Relaxed structures: Ti2O

Films of Ti2O with (11-20) faces were cut to different thicknesses. Each has the bulk's composition, and bare surfaces. The in-plane lattice was held at the bulk's, and all atoms relaxed.

The (11-20) surface of Ti2O (P-3m1), 4.5 Å film, relaxed in PBE (Quantum ESPRESSO):
9
Lattice="4.8078 0 0 0 5.1609 0 0 0 15.9794" pbc="T T F"
Ti 1.105 0.991 6.6
O 0 2.58 6.583
Ti 3.703 4.17 6.6
O 0 0 7.99
Ti 3.471 1.659 7.99
Ti 1.337 3.502 7.99
Ti 1.105 0.991 9.379
O 0 2.58 9.396
Ti 3.703 4.17 9.379

The (11-20) surface of Ti2O (P-3m1), 6.0 Å film, relaxed in PBE (Quantum ESPRESSO):
12
Lattice="4.8078 0 0 0 5.1609 0 0 0 17.4692" pbc="T T F"
Ti 1.219 1.018 6.604
O 0 2.58 6.597
Ti 3.589 4.143 6.604
O 0 0 7.925
Ti 3.52 1.641 7.924
Ti 1.288 3.52 7.924
Ti 1.288 0.94 9.545
O 0 2.58 9.544
Ti 3.52 4.221 9.545
O 0 0 10.872
Ti 3.589 1.563 10.865
Ti 1.219 3.598 10.865

The (11-20) surface of Ti2O (P-3m1), 7.4 Å film, relaxed in PBE (Quantum ESPRESSO):
15
Lattice="4.8078 0 0 0 5.1609 0 0 0 18.9589" pbc="T T F"
Ti 1.168 1.001 6.589
O 0 2.58 6.615
Ti 3.64 4.16 6.589
Ti 3.479 1.66 7.946
Ti 1.329 3.501 7.946
O 0 0 7.954
Ti 1.214 0.901 9.479
O 0 2.58 9.479
Ti 3.594 4.26 9.479
O 0 0 11.005
Ti 3.479 1.66 11.013
Ti 1.329 3.501 11.013
O 0 2.58 12.343
Ti 1.168 1.001 12.37
Ti 3.64 4.16 12.37
